Relaxed structures: In4AlP2As3

In In4AlP2As3, every Al atom was replaced by B or Ga. Each began in the structure of In4AlP2As3, and the atoms and the lattice relaxed within its symmetry.

In4AlP2As3 (R3m), relaxed in r2SCAN:
{"group": "R3m", "cell": {"a": 4.199, "c": 51.506}, "sites": [["Al", "3a", 0, 0, 0.4501], ["As", "3a", 0, 0, 0.4025], ["As", "3a", 0, 0, 0.6003], ["As", "3a", 0, 0, 0.7975], ["In", "3a", 0, 0, 0.0507], ["In", "3a", 0, 0, 0.2485], ["In", "3a", 0, 0, 0.6514], ["In", "3a", 0, 0, 0.8491], ["P", "3a", 0, 0, 0.0011], ["P", "3a", 0, 0, 0.1988]]}

In4AlP2As3 (R3m), relaxed in PBEsol:
{"group": "R3m", "cell": {"a": 4.185, "c": 51.302}, "sites": [["Al", "3a", 0, 0, 0.5498], ["As", "3a", 0, 0, 0.2024], ["As", "3a", 0, 0, 0.3997], ["As", "3a", 0, 0, 0.5976], ["In", "3a", 0, 0, 0.1508], ["In", "3a", 0, 0, 0.3485], ["In", "3a", 0, 0, 0.7516], ["In", "3a", 0, 0, 0.9494], ["P", "3a", 0, 0, 0.8011], ["P", "3a", 0, 0, 0.999]]}

In4BP2As3 (R3m), unstable to distortion according to a learned potential, relaxed in PBEsol:
{"group": "R3m", "cell": {"a": 4.072, "c": 50.479}, "sites": [["As", "3a", 0, 0, 0.2067], ["As", "3a", 0, 0, 0.3991], ["As", "3a", 0, 0, 0.5923], ["B", "3a", 0, 0, 0.5518], ["In", "3a", 0, 0, 0.1544], ["In", "3a", 0, 0, 0.3475], ["In", "3a", 0, 0, 0.753], ["In", "3a", 0, 0, 0.9461], ["P", "3a", 0, 0, 0.803], ["P", "3a", 0, 0, 0.9961]]}

In4GaP2As3 (R3m), relaxed in r2SCAN:
{"group": "R3m", "cell": {"a": 4.2, "c": 51.544}, "sites": [["As", "3a", 0, 0, 0.2022], ["As", "3a", 0, 0, 0.3997], ["As", "3a", 0, 0, 0.5976], ["Ga", "3a", 0, 0, 0.5501], ["In", "3a", 0, 0, 0.1508], ["In", "3a", 0, 0, 0.3486], ["In", "3a", 0, 0, 0.7515], ["In", "3a", 0, 0, 0.9494], ["P", "3a", 0, 0, 0.8011], ["P", "3a", 0, 0, 0.9989]]}

In4GaP2As3 (R3m), relaxed in PBEsol:
{"group": "R3m", "cell": {"a": 4.185, "c": 51.353}, "sites": [["As", "3a", 0, 0, 0.4023], ["As", "3a", 0, 0, 0.6003], ["As", "3a", 0, 0, 0.7978], ["Ga", "3a", 0, 0, 0.45], ["In", "3a", 0, 0, 0.0505], ["In", "3a", 0, 0, 0.2484], ["In", "3a", 0, 0, 0.6514], ["In", "3a", 0, 0, 0.8493], ["P", "3a", 0, 0, 0.001], ["P", "3a", 0, 0, 0.1989]]}
